Computed properties of La3Ag3In (P-1)

The starting structure is a calculated one from the Alexandria database (agm005939372).

The geometry is from r2SCAN (our DFT code, 500 eV cutoff) under symmetry constraints. Single-point runs followed with the hybrid HSE06 (our DFT code). Values from PBEsol (our DFT code) and the machine-learned potential SevenNet-0 follow a separate relaxation.

Computing times, on virtual CPUs of a shared AMD EPYC server
Method | k-points | One run
r2SCAN (our DFT code) | 7×5×2 | 1.8 min on 2 CPUs
r2SCAN (VASP) | 7×5×2 | not given
PBEsol (our DFT code) | 7×5×2 | 1.9 min on 1 CPU
r2SCAN+SOC (our DFT code) | 7×5×2 | 4.4 min on 6 CPUs
HSE06 (our DFT code) | 7×5×2 | 4.1 min on 8 CPUs
SevenNet-0 | n/a | under 1 s on 1 CPU
One run is the wall time to compute the 14-atom cell from scratch, at fixed geometry with those k-points, plus any analysis of its bands, orbitals and charges, which differs between methods.

To within 0.02 Å, the relaxed crystal has the higher symmetry C2/m. In a test of crystals so near a higher symmetry, about one in twenty had stopped over 1 meV per atom short of its minimum. HSE06 tends to make a metal's bands too wide and its moments too large, so a GGA is often nearer to measurement. The density of states is a broadened average over interpolated bands, and can be 20% or more from the value at the Fermi level itself.

The crystal is triclinic (P-1). Its primitive cell in POSCAR format:
La3Ag3In
1.0
0.003 -4.6203 0.0001
-5.6367 -2.3064 0.0236
-0.8284 -2.309 -15.1163
Ag In La
6 2 6
Direct
0.3681 0.7248 0.5387
0.6319 0.2752 0.4613
0.3915 0.1421 0.0756
0.6085 0.8579 0.9244
0.4675 0.8346 0.2295
0.5325 0.1654 0.7705
0.2565 0.0989 0.3882
0.7435 0.9011 0.6118
0.0363 0.3169 0.6109
0.9637 0.6831 0.3891
0.104 0.7126 0.0796
0.896 0.2874 0.9204
0.2468 0.7355 0.77
0.7532 0.2645 0.23

Property | r2SCAN | HSE06 | PBEsol | SevenNet-0
Formation energy (eV/atom) | −0.323 | n/a | −0.277 | −0.324
Volume per atom (Å³) | 28.13 | n/a | 26.74 | 28.42
Bulk modulus (GPa) | n/a | n/a | 57 | 50
Density of states within 0.4 eV of E_F (states/eV per atom) | 0.99 | 0.83 | 1.09 | n/a
Shear modulus (GPa) | n/a | n/a | 9 | 9
Debye temperature from elasticity (K) | n/a | n/a | 123 | 122
Highest phonon at Γ (cm⁻¹) | n/a | n/a | 175 | 129

It has no band gap in r2SCAN. It has none in HSE06 either.

At 0 K, PBEsol finds no imaginary vibration at the zone centre.